HgHfCl6 (R-3)

The starting structure is a calculated one from the Alexandria database (agm003769400).

Method
The geometry is from r2SCAN (our DFT code, 500 eV cutoff) under symmetry constraints. Single-point runs followed with the hybrid HSE06 (VASP). Values from PBEsol (our DFT code) follow a separate relaxation.

Computing times, on virtual CPUs of a shared AMD EPYC server
Method | k-points | One run
r2SCAN (our DFT code) | 5×5×5 | 38 s on 1 CPU
PBEsol (our DFT code) | 5×5×5 | 21 s on 1 CPU
r2SCAN+D3(BJ)-ATM (our DFT code) | 5×5×5 | 24 s on 1 CPU
TASK (GPAW) | 5×5×5 | not given
HSE06 (VASP) | 3×3×3 | not given
HISS (our DFT code) | 3×3×3 | 53 s on 1 CPU
One run is the wall time to compute the 8-atom cell from scratch, at fixed geometry with those k-points, plus any analysis of its bands, orbitals and charges, which differs between methods.

Spin-orbit coupling is left out of the properties listed below, though the crystal holds Hg.

Structure
The crystal is trigonal (R-3). Its primitive cell in JSON:
{"lattice_angstrom": [[-5.845, 3.1861, 1.8395], [-5.845, 0.0, -3.679], [-5.845, -3.1861, 1.8395]], "species": ["Cl", "Cl", "Cl", "Cl", "Cl", "Cl", "Hf", "Hg"], "fractional": [[0.9008, 0.2674, 0.5717], [0.0992, 0.7326, 0.4283], [0.2674, 0.5717, 0.9008], [0.7326, 0.4283, 0.0992], [0.5717, 0.9008, 0.2674], [0.4283, 0.0992, 0.7326], [0.5, 0.5, 0.5], [0.0, 0.0, 0.0]]}

Properties
Property | r2SCAN | HSE06 | PBEsol
Band gap (eV) | 2.55 | 3.37 | 2.15
Formation energy (eV/atom) | −1.580 | n/a | −1.387
Volume per atom (Å³) | 25.69 | n/a | 25.01
Bulk modulus (GPa) | n/a | n/a | 22
Harmonic-mean electron mass (m_e) | 0.747 | n/a | 0.756
Harmonic-mean hole mass (m_e) | 2.12 | n/a | 2.18

In r2SCAN the gap is direct; the valence edge is mainly Cl p; the conduction edge is mainly Hg s and Hf d.

Stability
At 0 K, r2SCAN finds no imaginary vibration at the zone centre, though the machine-learned potential PET-OMat-S finds a vibration that is very soft or unstable.